Relaxed structures: GaAl5Sb6

One point defect at a time was put into GaAl5Sb6: Sb vacancy (site 2 of 6); Sb vacancy (site 4 of 6); Sb vacancy (site 6 of 6). The perfect cell has 36 atoms. Its lattice was held, and the atoms relaxed.

A neutral Sb vacancy (site 2 of 6) in GaAl5Sb6 (Cm), 36-atom cell, spin-polarized, relaxed in PBEsol:
35
Lattice="-2.8236 0 9.9651 -8.0639 -6.5104 0.0073 8.0639 -6.5104 -0.0073" pbc="T T T"
Al 4.484 -8.494 0.32
Al 4.484 -4.526 0.32
Al -3.728 -6.51 0.575
Ga 0.616 -10.827 1.099
Ga 0.634 -6.51 1.088
Ga 0.616 -2.194 1.099
Sb 2.092 -8.645 1.692
Sb 2.092 -4.376 1.692
Sb -6.101 -6.51 1.791
Sb -1.767 -10.89 2.342
Sb -1.716 -6.51 2.317
Sb -1.767 -2.131 2.342
Al -1.985 -8.661 3.856
Al -1.985 -4.36 3.856
Al 5.986 -6.51 3.96
Al 2.354 -8.675 4.389
Al -5.73 -6.51 4.426
Al 2.354 -4.345 4.389
Sb -4.338 -8.676 5.108
Sb -4.338 -4.345 5.108
Sb 3.604 -6.51 5.349
Sb -0.008 -8.71 5.696
Sb -8.106 -6.51 5.677
Sb -0.008 -4.311 5.696
Al -0.368 -10.899 7.231
Al -0.368 -2.122 7.231
Al 0.049 -6.51 7.276
Al -3.946 -8.664 7.753
Al -3.946 -4.357 7.753
Al 3.313 -6.51 8.174
Sb -2.447 -6.51 8.416
Sb -2.817 -10.98 8.48
Sb -2.817 -2.041 8.48
Sb -6.362 -8.685 8.957
Sb -6.362 -4.336 8.957

A neutral Sb vacancy (site 4 of 6) in GaAl5Sb6 (Cm), 36-atom cell, relaxed in PBEsol:
35
Lattice="-2.8236 0 9.9651 -8.0639 -6.5104 0.0073 8.0639 -6.5104 -0.0073" pbc="T T T"
Al 4.327 -4.311 0.547
Al 4.247 -8.681 0.639
Al -3.737 -6.54 0.555
Ga 0.591 -10.858 1.074
Ga 0.591 -6.503 1.074
Ga 0.587 -2.17 1.101
Sb -6.102 -6.518 1.787
Sb 1.962 -4.332 1.78
Sb 1.848 -8.681 1.968
Sb -1.779 -2.17 2.346
Sb -1.752 -10.87 2.382
Sb -1.752 -6.492 2.382
Al 5.949 -6.554 3.895
Al -2.114 -4.296 3.902
Al -1.552 -8.681 3.982
Al -5.68 -6.545 4.427
Al 2.384 -4.306 4.42
Al 1.53 -8.681 4.758
Sb -4.127 -8.681 5.057
Sb 3.478 -6.649 5.116
Sb -4.586 -4.202 5.123
Sb -8.103 -6.508 5.634
Sb -0.039 -4.343 5.627
Al -0.112 -10.72 7.048
Al -0.112 -6.641 7.048
Al -0.237 -2.17 7.22
Al -3.936 -8.681 7.716
Al 4.1 -6.5 7.719
Al -3.964 -4.351 7.726
Sb -2.501 -10.831 8.366
Sb -2.501 -6.53 8.366
Sb -2.603 -2.17 8.443
Sb -6.294 -8.681 8.966
Sb 1.733 -6.54 9.006
Sb -6.331 -4.311 9.014

A neutral Sb vacancy (site 6 of 6) in GaAl5Sb6 (Cm), 36-atom cell, spin-polarized, relaxed in PBEsol:
35
Lattice="-2.8236 0 9.9651 -8.0639 -6.5104 0.0073 8.0639 -6.5104 -0.0073" pbc="T T T"
Al -3.691 -6.493 0.524
Al 4.373 -4.358 0.517
Ga 1.003 -2.17 0.886
Ga 0.544 -10.817 1.121
Al 4.618 -8.681 1.075
Ga 0.544 -6.544 1.121
Sb 1.986 -8.681 1.836
Sb -6.082 -6.443 1.82
Sb 1.982 -4.408 1.812
Sb -1.795 -10.948 2.394
Sb -1.795 -6.413 2.394
Al 5.946 -6.9 3.602
Al -2.118 -3.951 3.609
Al -2.016 -8.681 3.869
Al 2.21 -8.681 4.49
Al -5.773 -6.506 4.475
Al 2.291 -4.345 4.467
Sb -4.377 -8.681 5.118
Sb 3.691 -6.544 5.096
Sb -4.373 -4.307 5.103
Sb -8.221 -6.526 5.562
Sb -0.157 -4.325 5.555
Sb -0.122 -8.681 5.731
Al -0.22 -2.17 7.119
Al -0.244 -10.875 7.229
Al -0.244 -6.486 7.229
Al -3.971 -8.681 7.752
Al 4.03 -6.488 7.763
Al -4.034 -4.363 7.771
Sb -2.628 -2.17 8.371
Sb -2.614 -10.857 8.462
Sb -2.614 -6.504 8.462
Sb -6.354 -8.681 8.969
Sb 1.721 -6.637 9.116
Sb -6.343 -4.213 9.123
